Computed properties of GaAl3AsSb3 (P3m1)

The starting structure is that of AlSb (P6_3mc), with 1/4 of the Sb replaced by As and 1/4 of the Al replaced by Ga in one ordered arrangement.

Method
Our DFT code relaxed the cell in r2SCAN, with our DFT code's soft PAW datasets, plane waves to 500 eV, Gaussian smearing of 0.02 eV. That geometry also served for the hybrid HSE06 (VASP). A copy was also relaxed with PBEsol (our DFT code).

Computing times, on virtual CPUs of a shared AMD EPYC server
Method | k-points | One run
r2SCAN (our DFT code) | 6×6×2 | 30 s on 1 CPU
r2SCAN (VASP) | 6×6×2 | not given
PBEsol (our DFT code) | 6×6×2 | 18 s on 1 CPU
r2SCAN-L (VASP) | 6×6×2 | not given
r2SCAN+SOC (our DFT code) | 6×6×2 | 74 s on 1 CPU
HSE06 (VASP) | 4×4×1 | not given
sX-LDA (VASP) | 4×4×1 | not given
One run is the wall time to compute the 8-atom cell from scratch, at fixed geometry with those k-points, plus any analysis of its bands, orbitals and charges, which differs between methods.

Spin-orbit coupling is left out of the properties listed below, though the crystal holds Sb.

Structure
data_GaAl3AsSb3
_symmetry_space_group_name_H-M 'P3m1'
_symmetry_Int_Tables_number 156
_cell_length_a 4.274
_cell_length_b 4.274
_cell_length_c 14.07
_cell_angle_alpha 90
_cell_angle_beta 90
_cell_angle_gamma 120
loop_
_atom_site_label
_atom_site_fract_x
_atom_site_fract_y
_atom_site_fract_z
Al1 0.3333 0.6667 0.254
Al2 0 0 0.9964
Al3 0 0 0.5118
Ga1 0.3333 0.6667 0.7402
As1 0 0 0.6876
Sb1 0.3333 0.6667 0.4438
Sb2 0 0 0.1866
Sb3 0.3333 0.6667 0.9298

Stability
At 0 K, PBEsol finds no imaginary vibration at the zone centre.

Properties
Band gap (eV): r2SCAN gives 0.00, HSE06 gives 0.20, PBEsol gives 0.00
Formation energy (eV/atom): r2SCAN gives −0.278, PBEsol gives −0.136
Volume per atom (Å³): r2SCAN gives 27.82, PBEsol gives 27.56
Bulk modulus (GPa): PBEsol gives 55

It has no band gap in r2SCAN.